Relaxed structures: Ti4TaRu3Cu2

Films of Ti4TaRu3Cu2 with (11-20) faces were cut to different thicknesses. Each has the bulk's composition, and bare surfaces. The in-plane lattice was held at the bulk's, and all atoms relaxed.

Ti4TaRu3Cu2 (R3m), relaxed in PBEsol:
{"group": "R3m", "cell": {"a": 4.335, "c": 26.466}, "sites": [["Cu", "3a", 0, 0, 0.4989], ["Cu", "3a", 0, 0, 0.7029], ["Ru", "3a", 0, 0, 0.0997], ["Ru", "3a", 0, 0, 0.3002], ["Ru", "3a", 0, 0, 0.8985], ["Ta", "3a", 0, 0, 0.9989], ["Ti", "3a", 0, 0, 0.2004], ["Ti", "3a", 0, 0, 0.4002], ["Ti", "3a", 0, 0, 0.599], ["Ti", "3a", 0, 0, 0.8012]]}

Ti4TaRu3Cu2 (R3m), relaxed in r2SCAN+rVV10:
{"group": "R3m", "cell": {"a": 4.348, "c": 26.585}, "sites": [["Cu", "3a", 0, 0, 0.499], ["Cu", "3a", 0, 0, 0.7026], ["Ru", "3a", 0, 0, 0.0996], ["Ru", "3a", 0, 0, 0.3005], ["Ru", "3a", 0, 0, 0.8986], ["Ta", "3a", 0, 0, 0.9992], ["Ti", "3a", 0, 0, 0.2002], ["Ti", "3a", 0, 0, 0.4003], ["Ti", "3a", 0, 0, 0.5989], ["Ti", "3a", 0, 0, 0.8012]]}

The (11-20) surface of Ti4TaRu3Cu2 (R3m), 4.3 Å film, relaxed in r2SCAN:
20
Lattice="9.2362 0.0038 0 -2.0613 7.2652 0 0 0 15.1676" pbc="T T F"
Ti 7.169 0.8 6.432
Ti 4.102 5.001 6.432
Ti 3.063 2.162 6.49
Ta -1.021 3.656 6.481
Ti -0.004 6.541 6.508
Cu 6.659 5.839 6.575
Cu 2.559 7.223 6.628
Ru 0.41 1.467 6.723
Ru 1.621 4.377 6.728
Ru 5.668 2.909 6.868
Ru 4.638 6.542 8.3
Ru 2.652 0.745 8.44
Ru -0.62 5.1 8.445
Cu 3.59 3.59 8.54
Cu 7.689 2.207 8.592
Ta 0.01 0.023 8.686
Ti 5.132 1.368 8.736
Ti 1.027 2.908 8.659
Ti 6.138 4.433 8.735
Ti 2.032 5.794 8.678

The (11-20) surface of Ti4TaRu3Cu2 (R3m), 4.3 Å film, relaxed in PBEsol:
20
Lattice="9.1701 0.0002 0 -2.0494 7.2232 0 0 0 15.1676" pbc="T T F"
Ti 7.116 0.794 6.434
Ti 4.069 4.968 6.434
Ti 3.036 2.153 6.492
Ta -1.008 3.63 6.483
Ti -0.004 6.505 6.508
Cu 6.607 5.798 6.585
Cu 2.539 7.185 6.635
Ru 0.416 1.454 6.72
Ru 1.602 4.351 6.728
Ru 5.623 2.89 6.865
Ru 4.599 6.502 8.303
Ru 2.627 0.739 8.44
Ru -0.609 5.065 8.448
Cu 3.564 3.574 8.532
Cu 7.631 2.187 8.583
Ta 0.016 0.018 8.685
Ti 5.093 1.356 8.734
Ti 1.02 2.893 8.659
Ti 6.091 4.406 8.733
Ti 2.011 5.765 8.676

The (11-20) surface of Ti4TaRu3Cu2 (R3m), 6.5 Å film, relaxed in r2SCAN:
30
Lattice="9.2362 0.0038 0 -2.0613 7.2652 0 0 0 17.3351" pbc="T T F"
Ti 7.191 0.822 6.441
Ti 3.031 2.209 6.45
Ta -0.971 3.63 6.463
Ti 4.049 5.007 6.452
Ti 0.013 6.551 6.455
Ru 0.475 1.442 6.649
Cu 6.639 5.796 6.579
Ru 5.669 2.923 6.687
Ru 1.564 4.385 6.661
Cu 2.576 7.257 6.654
Ta 9.221 0.015 8.668
Ru 2.631 0.69 8.668
Ti 5.152 1.486 8.668
Cu 7.715 2.245 8.668
Ti 1.051 2.888 8.668
Cu 3.563 3.593 8.668
Ti 6.104 4.329 8.668
Ru -0.593 5.071 8.668
Ti 2.046 5.763 8.668
Ru 4.615 6.544 8.668
Ru 5.669 2.923 10.648
Ru 0.475 1.442 10.686
Ru 1.564 4.385 10.674
Cu 2.576 7.257 10.681
Cu 6.639 5.796 10.757
Ti 7.191 0.822 10.894
Ti 3.031 2.209 10.886
Ta -0.971 3.63 10.872
Ti 4.049 5.007 10.883
Ti 0.013 6.551 10.881

The (11-20) surface of Ti4TaRu3Cu2 (R3m), 6.5 Å film, relaxed in PBEsol:
30
Lattice="9.1701 0.0002 0 -2.0494 7.2232 0 0 0 17.3351" pbc="T T F"
Ti 7.14 0.815 6.465
Ti 3.003 2.186 6.47
Ta -0.961 3.612 6.475
Ti 4.021 4.976 6.475
Ti 0.003 6.511 6.468
Cu 6.585 5.759 6.577
Ru 0.482 1.432 6.651
Ru 5.624 2.905 6.699
Ru 1.555 4.359 6.667
Cu 2.551 7.214 6.658
Ta 9.16 0.005 8.668
Ru 2.61 0.69 8.668
Ti 5.108 1.471 8.668
Cu 7.654 2.228 8.668
Ti 1.04 2.874 8.668
Cu 3.538 3.573 8.668
Ti 6.064 4.307 8.668
Ru -0.581 5.041 8.668
Ti 2.026 5.735 8.668
Ru 4.576 6.502 8.668
Ru 5.624 2.905 10.636
Ru 0.482 1.432 10.684
Ru 1.555 4.359 10.668
Cu 2.551 7.214 10.677
Cu 6.585 5.759 10.758
Ti 7.14 0.815 10.87
Ti 3.003 2.186 10.865
Ta -0.961 3.612 10.86
Ti 4.021 4.976 10.86
Ti 0.003 6.511 10.867

The (11-20) surface of Ti4TaRu3Cu2 (R3m), 8.7 Å film, relaxed in r2SCAN:
40
Lattice="9.2362 0.0038 0 -2.0613 7.2652 0 0 0 19.5027" pbc="T T F"
Ti 7.188 0.832 6.416
Ti 4.048 5.005 6.441
Ti 3.035 2.211 6.452
Ta -0.969 3.636 6.477
Ti 0.019 6.55 6.453
Ru 0.468 1.449 6.645
Cu 6.64 5.802 6.572
Cu 2.574 7.26 6.648
Ru 5.669 2.925 6.723
Ru 1.581 4.383 6.665
Ta -0.004 0.013 8.643
Ru 2.616 0.71 8.643
Ti 1.045 2.9 8.643
Ru -0.568 5.08 8.644
Ru 4.62 6.544 8.591
Ti 5.127 1.468 8.669
Cu 7.679 2.19 8.668
Cu 3.571 3.611 8.672
Ti 6.121 4.338 8.666
Ti 2.055 5.78 8.662
Ti 7.152 0.705 10.836
Ti 3.086 2.147 10.841
Ti 4.096 5.101 10.833
Cu 6.648 5.823 10.835
Cu 2.54 7.244 10.831
Ru 0.462 1.448 10.858
Ru 5.65 2.912 10.912
Ta -1.035 3.645 10.86
Ru 1.586 4.342 10.86
Ti 0.015 6.533 10.86
Ru 2.611 0.75 12.838
Ru 4.638 6.557 12.78
Cu 7.671 2.17 12.931
Cu 3.604 3.627 12.855
Ru -0.562 5.082 12.858
Ta 0.062 0.004 13.026
Ti 5.079 1.372 13.062
Ti 1.049 2.917 13.05
Ti 6.157 4.464 13.087
Ti 2.004 5.844 13.051

The (11-20) surface of Ti4TaRu3Cu2 (R3m), 8.7 Å film, relaxed in PBEsol:
40
Lattice="9.1701 0.0002 0 -2.0494 7.2232 0 0 0 19.5027" pbc="T T F"
Ti 7.141 0.818 6.444
Ti 3 2.189 6.485
Ta -0.957 3.616 6.499
Ti 4.017 4.977 6.471
Ti 0.011 6.507 6.481
Ru 0.475 1.44 6.646
Cu 6.584 5.762 6.58
Ru 5.623 2.904 6.738
Ru 1.569 4.357 6.67
Cu 2.553 7.221 6.66
Ru 2.598 0.711 8.65
Ru 4.58 6.503 8.601
Ta 0.001 0.012 8.652
Ti 5.085 1.456 8.681
Cu 7.615 2.17 8.666
Ti 1.034 2.885 8.663
Cu 3.548 3.591 8.671
Ti 6.082 4.313 8.676
Ru -0.556 5.051 8.65
Ti 2.035 5.749 8.671
Ti 7.106 0.702 10.826
Ti 3.06 2.137 10.832
Ti 4.06 5.068 10.821
Cu 6.59 5.781 10.837
Ti 0.009 6.497 10.839
Cu 2.523 7.203 10.831
Ru 0.469 1.44 10.853
Ru 5.605 2.892 10.901
Ta -1.024 3.624 10.851
Ru 1.573 4.322 10.853
Ru 2.593 0.745 12.833
Cu 3.578 3.609 12.843
Ru 4.598 6.516 12.765
Cu 7.609 2.15 12.923
Ru -0.55 5.051 12.856
Ta 0.068 0.005 13.003
Ti 5.042 1.366 13.032
Ti 1.035 2.896 13.021
Ti 1.976 5.801 13.018
Ti 6.116 4.43 13.058

The (11-20) surface of Ti4TaRu3Cu2 (R3m), 8.7 Å film, relaxed in r2SCAN+rVV10:
40
Lattice="9.2086 0.0033 0 -2.0556 7.245 0 0 0 19.5027" pbc="T T F"
Ti 7.165 0.826 6.415
Ti 4.037 4.993 6.439
Ti 3.026 2.204 6.452
Ta -0.968 3.626 6.479
Ti 0.018 6.532 6.45
Ru 0.469 1.444 6.649
Cu 6.62 5.786 6.582
Ru 5.65 2.915 6.727
Ru 1.575 4.371 6.669
Cu 2.565 7.24 6.657
Ta 9.204 0.015 8.648
Ru 2.608 0.709 8.646
Ti 1.042 2.892 8.647
Ru -0.565 5.066 8.647
Ru 4.605 6.525 8.595
Ti 5.111 1.463 8.675
Cu 7.656 2.183 8.666
Cu 3.56 3.602 8.669
Ti 6.102 4.326 8.671
Ti 2.05 5.766 8.667
Ti 7.13 0.704 10.832
Ti 3.077 2.143 10.836
Ti 4.084 5.085 10.828
Cu 6.628 5.805 10.837
Cu 2.532 7.224 10.833
Ru 0.463 1.443 10.856
Ru 5.632 2.902 10.908
Ta 8.177 3.637 10.854
Ru 1.58 4.331 10.856
Ti 0.014 6.515 10.856
Ru 2.603 0.749 12.834
Cu 3.593 3.618 12.846
Ru 4.622 6.538 12.776
Cu 7.648 2.164 12.921
Ru -0.559 5.066 12.854
Ta 0.06 0.003 13.024
Ti 5.064 1.37 13.063
Ti 1.045 2.909 13.052
Ti 6.137 4.448 13.088
Ti 1.999 5.826 13.051
